Mg3ZnHg2O6 (C2)

This crystal was built from MgZnO2 (P-4m2; itself made from ZnO by substitution) by replacing 66.7% of the Zn by Hg in an ordered pattern.

Structure relaxed by PBEsol in our DFT code. Also run on that structure: the hybrid HSE06 (VASP). Relaxed separately: the machine-learned potential MACE-MPA-0.

Computing times, on virtual CPUs of a shared Intel Xeon (Granite Rapids) server
Method | k-points | One run
PBEsol (our DFT code) | 6×6×4 | 2 min on 1 CPU
mBJ (VASP) | 6×6×4 | not given
HSE06 (VASP) | 3×3×2 | not given
MACE-MPA-0 | n/a | under 1 s on 1 CPU
One run is the wall time to compute the 12-atom cell from scratch, at fixed geometry with those k-points, plus any analysis of its bands, orbitals and charges, which differs between methods.

Spin-orbit coupling is left out of the properties listed below, though the crystal holds Hg.

The crystal is monoclinic (C2). Its primitive cell in fractional coordinates:
a, b, c = 4.789, 5.786, 6.716 Å; α, β, γ = 74.4°, 90°, 114.44°
O 0.5765 0.7035 0.0739
O 0.9248 0.3652 0.4304
O 0.2813 0.9974 0.7757
O 0.9506 0.336 0.891
O 0.2263 0.9681 0.2363
O 0.5397 0.6298 0.5927
Mg 0.0005 0.0002 0.9933
Mg 0.3354 0.6667 0.3333
Mg 0.6669 0.3331 0.6733
Hg 0.6671 0.3397 0.1539
Hg 0.994 0.9936 0.5127
Zn 0.3367 0.6667 0.8333

At 0 K, PBEsol finds no imaginary vibration at the zone centre. Its PBEsol energy of mixing from MgZnO2 and MgHgO2 in the P-4m2 structure is +5 meV/atom.

Property | PBEsol | HSE06 | MACE-MPA-0
Band gap (eV) | 0.36 | 1.76 | n/a
Formation energy (eV/atom) | −1.626 | n/a | −1.728
Volume per atom (Å³) | 13.49 | n/a | 14.05
Bulk modulus (GPa) | 113 | n/a | 96
Harmonic-mean electron mass (m_e) | 0.128 | n/a | n/a

In PBEsol the gap is direct in this ordered cell; the valence edge is mainly O p; the conduction edge is mainly Mg s, Hg s and O s.